Relaxed structures: LiAgGeS3

Biaxial strain was applied to LiAgGeS3 in the (001) plane. Positive strain is tensile. Indices refer to the conventional cell of the ordered crystal (P21). The atoms and the rest of the lattice relaxed, so that the only stress is the imposed one.

LiAgGeS3 (P21), relaxed in PBE (Quantum ESPRESSO):
{"group": "P2_1", "cell": {"a": 6.83, "b": 6.372, "c": 6.909, "beta": 119.26}, "sites": [["Ag", "2a", 0.0196, 0.5151, 0.6947], ["Ge", "2a", 0.3386, 0.5369, 0.3374], ["Li", "2a", 0.319, 0.0117, 0.9927], ["S", "2a", 0.0255, 0.6169, 0.3364], ["S", "2a", 0.3566, 0.1663, 0.3466], ["S", "2a", 0.3618, 0.636, 0.045]]}

LiAgGeS3 (P21), relaxed in revPBE+D3(BJ) (CP2K):
{"group": "P2_1", "cell": {"a": 6.559, "b": 6.234, "c": 6.728, "beta": 118.33}, "sites": [["Ag", "2a", 0.0357, 0.5139, 0.7123], ["Ge", "2a", 0.3414, 0.5349, 0.3399], ["Li", "2a", 0.3082, 0.011, 0.9915], ["S", "2a", 0.0185, 0.615, 0.3383], ["S", "2a", 0.3537, 0.1626, 0.3381], ["S", "2a", 0.3808, 0.6456, 0.0536]]}

LiAgGeS3 (P21), -1% biaxial strain in the (001) plane, relaxed in PBE (Quantum ESPRESSO):
{"group": "P2_1", "cell": {"a": 6.762, "b": 6.309, "c": 6.942, "beta": 118.79}, "sites": [["Ag", "2a", 0.024, 0.5161, 0.6991], ["Ge", "2a", 0.3377, 0.5364, 0.3381], ["Li", "2a", 0.3182, 0.0144, 0.9932], ["S", "2a", 0.0219, 0.6146, 0.3379], ["S", "2a", 0.3585, 0.1642, 0.3471], ["S", "2a", 0.3624, 0.6374, 0.048]]}

LiAgGeS3 (P21), -1% biaxial strain in the (001) plane, relaxed in revPBE+D3(BJ) (CP2K):
{"group": "P2_1", "cell": {"a": 6.497, "b": 6.17, "c": 6.758, "beta": 117.57}, "sites": [["Ag", "2a", 0.0421, 0.5134, 0.7211], ["Ge", "2a", 0.3411, 0.5341, 0.3424], ["Li", "2a", 0.3035, 0.0155, 0.9883], ["S", "2a", 0.0163, 0.6121, 0.3439], ["S", "2a", 0.3562, 0.1599, 0.3384], ["S", "2a", 0.3819, 0.6481, 0.0581]]}

LiAgGeS3 (P21), +1% biaxial strain in the (001) plane, relaxed in PBE (Quantum ESPRESSO):
{"group": "P2_1", "cell": {"a": 6.876, "b": 6.436, "c": 6.898, "beta": 119.71}, "sites": [["Ag", "2a", 0.3095, 0.9862, 0.9853], ["Ge", "2a", 0.3367, 0.4624, 0.3393], ["Li", "2a", 0.0082, 0.4907, 0.6804], ["S", "2a", 0.0418, 0.3653, 0.3606], ["S", "2a", 0.3351, 0.381, 0.029], ["S", "2a", 0.3463, 0.8315, 0.355]]}

LiAgGeS3 (P21), +1% biaxial strain in the (001) plane, relaxed in revPBE+D3(BJ) (CP2K):
{"group": "P2_1", "cell": {"a": 6.628, "b": 6.294, "c": 6.691, "beta": 118.94}, "sites": [["Ag", "2a", 0.0297, 0.5139, 0.7062], ["Ge", "2a", 0.3427, 0.5354, 0.3386], ["Li", "2a", 0.3094, 0.0074, 0.9905], ["S", "2a", 0.0227, 0.6179, 0.3356], ["S", "2a", 0.3515, 0.1647, 0.3368], ["S", "2a", 0.3803, 0.6437, 0.0497]]}

LiAgGeS3 (P21), +2% biaxial strain in the (001) plane, relaxed in PBE (Quantum ESPRESSO):
{"group": "P2_1", "cell": {"a": 6.845, "b": 6.5, "c": 6.893, "beta": 119.06}, "sites": [["Ag", "2a", 0.3234, 0.5126, 0.0098], ["Ge", "2a", 0.0038, 0.5382, 0.3399], ["Li", "2a", 0.3292, 0.0073, 0.32], ["S", "2a", 0.0077, 0.1705, 0.3538], ["S", "2a", 0.3018, 0.121, 0.9677], ["S", "2a", 0.3206, 0.6334, 0.3592]]}

LiAgGeS3 (P21), +2% biaxial strain in the (001) plane, relaxed in revPBE+D3(BJ) (CP2K):
{"group": "P2_1", "cell": {"a": 6.649, "b": 6.357, "c": 6.694, "beta": 119.48}, "sites": [["Ag", "2a", 0.3009, 0.9852, 0.9767], ["Ge", "2a", 0.337, 0.4641, 0.3439], ["Li", "2a", 0.0105, 0.4972, 0.6898], ["S", "2a", 0.0451, 0.3589, 0.3798], ["S", "2a", 0.332, 0.3785, 0.0263], ["S", "2a", 0.3358, 0.8331, 0.3497]]}

LiAgGeS3 (P21), +2% biaxial strain in the (001) plane, other dimensions held, relaxed in PBE (Quantum ESPRESSO):
{"group": "P2_1", "cell": {"a": 6.942, "b": 6.5, "c": 6.966, "beta": 119.75}, "sites": [["Ag", "2a", 0.3112, 0.9872, 0.9861], ["Ge", "2a", 0.3371, 0.4615, 0.3393], ["Li", "2a", 0.0086, 0.4911, 0.6801], ["S", "2a", 0.0416, 0.3675, 0.3571], ["S", "2a", 0.3365, 0.3803, 0.0315], ["S", "2a", 0.3495, 0.8294, 0.356]]}

LiAgGeS3 (P21), +2% biaxial strain in the (001) plane, other dimensions held, relaxed in revPBE+D3(BJ) (CP2K):
{"group": "P2_1", "cell": {"a": 6.694, "b": 6.357, "c": 6.754, "beta": 118.78}, "sites": [["Ag", "2a", 0.0258, 0.5134, 0.7024], ["Ge", "2a", 0.3415, 0.5364, 0.3379], ["Li", "2a", 0.312, 0.0079, 0.9917], ["S", "2a", 0.0233, 0.6177, 0.3349], ["S", "2a", 0.3544, 0.1667, 0.3412], ["S", "2a", 0.3742, 0.6409, 0.0469]]}
